Mg2NiF6 (P42/mnm)

The starting structure is that of Li2CrF6 (P21/c), with Cr replaced by Ni, and Li replaced by Mg.

VASP relaxed the atoms and the lattice in PBE+U, with PBE PAW potentials (F, Mg, Ni_pv), a 520 eV cutoff, Gaussian smearing of 0.05 eV, U = 6.2 eV on Ni d and 5×5×5 k-points along the computed cell's own vectors. r2SCAN was run once at that geometry, with no U, from the same starting spins. The spins are collinear and spin–orbit coupling is left out, so no moment has an orbital part. An atom's moment is the part within a sphere round it, so the atoms' moments needn't add up to the cell's. In a test, such moments on V to Ni lay typically 0.2 to 0.4 μB from measured ordered moments. In a test, a search of spin orders like the one below ended with antiparallel spins for three in four known antiferromagnets, and with parallel ones for seven in eight ferromagnets.

Computing times, on virtual CPUs of a shared server
Method | k-points | Work | Runs | Total CPU time
PBE+U (VASP) | 5×5×5 | 1 cell of 18 atoms, relaxed | 3 | 31 min
r2SCAN (VASP) | 5×5×5 | 1 cell of 18 atoms, fixed geometry | 1 | 37 min
A total includes any relaxation, mostly from another method's geometry, and further runs for band edges, spin states, other properties or references, whose cells and meshes can differ.

The PBE+U formation energy is against the pure elements, each relaxed by the same method but with no U on Ni. It includes the fitted corrections of Wang et al. (2021) that the Materials Project uses: −0.462 eV for each F and −2.541 eV for each Ni. In a test on known compounds, such values lay typically 0.05 eV per atom from measured enthalpies, and over 0.18 in one case of ten. It doesn't show whether the crystal is stable against other compounds.

Property | Method and value
Net spin moment of the 18-atom cell | PBE+U gives 4.00 μB, r2SCAN gives 4.00 μB
Formation energy | PBE+U gives −3.355 eV/atom
Volume | PBE+U gives 11.35 Å³ per atom

In PBE+U the state given has parallel spins, and a gap at the computed k-points. Its spins started with sizes of 3 μB on Ni. The crystal was first relaxed from a start with parallel spins, and one other pattern of signs was then tried at that geometry. The first state is the one given. The other had antiparallel spins that cancel, and lay within 1 meV per atom of Ni of it, above or below. So small a difference leaves the true order open. The relaxation kept the symmetry of the atoms and their starting spins. Any distortions of under 0.02 Å were then averaged out. The crystal started in the space group P21/c and ended in P42/mnm.

The crystal is tetragonal (P42/mnm). Its 18-atom cell in fractional coordinates:
a, b, c = 4.694, 4.694, 10.391 Å; α, β, γ = 90°, 116.85°, 90°
F 0.9708 0.8023 0.1685
F 0.0292 0.3023 0.3315
F 0.6945 0.1945 0.5
F 0.3055 0.6945 0
F 0.3055 0.8055 0.5
F 0.6945 0.3055 0
F 0.3662 0.3023 0.6685
F 0.6338 0.8023 0.8315
F 0.6338 0.6977 0.3315
F 0.3662 0.1977 0.1685
F 0.9708 0.6977 0.6685
F 0.0292 0.1977 0.8315
Mg 0.3331 0.5 0.8331
Mg 0.3331 0 0.3331
Mg 0.6669 0.5 0.1669
Mg 0.6669 0 0.6669
Ni 0 0 0
Ni 0 0.5 0.5

Spin moments in μB, in the same order of atoms:
PBE+U: 0.02 0.02 0.02 0.02 0.02 0.02 0.02 0.02 0.02 0.02 0.02 0.02 0.00 0.00 0.00 0.00 1.85 1.85
r2SCAN: 0.03 0.03 0.03 0.03 0.03 0.03 0.03 0.03 0.03 0.03 0.03 0.03 0.00 0.00 0.00 0.00 1.78 1.78